Relaxed structures: Cd2ZnS2Se

In Cd2ZnS2Se, every Cd atom was replaced by Sn or Hg. Each began in the structure of Cd2ZnS2Se, and the atoms and the lattice relaxed within its symmetry.

Hg2ZnS2Se (P3m1), held on the lattice of Cd2ZnS2Se, relaxed in PBE (VASP):
{"group": "P3m1", "cell": {"a": 4.13, "c": 10.254}, "sites": [["Hg", "1a", 0, 0, 0.9941], ["Hg", "1c", "2/3", "1/3", 0.6544], ["S", "1a", 0, 0, 0.7478], ["S", "1c", "2/3", "1/3", 0.4044], ["Se", "1b", "1/3", "2/3", 0.1048], ["Zn", "1b", "1/3", "2/3", 0.3444]]}
